Relaxed structures: BeO

A uniaxial stress strained BeO along [0001]. Positive strain is tensile. The atoms and the rest of the lattice relaxed, so that the only stress is the imposed one.

BeO (P63mc), -3% uniaxial strain along [0001], relaxed in PBEsol (VASP):
{"group": "P6_3mc", "cell": {"a": 2.711, "c": 4.246}, "sites": [["Be", "2b", "1/3", "2/3", 0.9975], ["O", "2b", "1/3", "2/3", 0.38]]}

BeO (P63mc), -1.5% uniaxial strain along [0001], relaxed in PBEsol (VASP):
{"group": "P6_3mc", "cell": {"a": 2.703, "c": 4.312}, "sites": [["Be", "2b", "1/3", "2/3", 0.9988], ["O", "2b", "1/3", "2/3", 0.3787]]}

BeO (P63mc), +1.5% uniaxial strain along [0001], relaxed in PBEsol (VASP):
{"group": "P6_3mc", "cell": {"a": 2.69, "c": 4.443}, "sites": [["Be", "2b", "1/3", "2/3", 0.0007], ["O", "2b", "1/3", "2/3", 0.3768]]}

BeO (P63mc), +3% uniaxial strain along [0001], relaxed in PBEsol (VASP):
{"group": "P6_3mc", "cell": {"a": 2.685, "c": 4.509}, "sites": [["Be", "2b", "1/3", "2/3", 0.0011], ["O", "2b", "1/3", "2/3", 0.3764]]}

BeO (P63mc), +3% uniaxial strain along [0001], other dimensions held, relaxed in PBEsol (VASP):
{"group": "P6_3mc", "cell": {"a": 2.696, "c": 4.509}, "sites": [["Be", "2b", "1/3", "2/3", 0.0009], ["O", "2b", "1/3", "2/3", 0.3766]]}
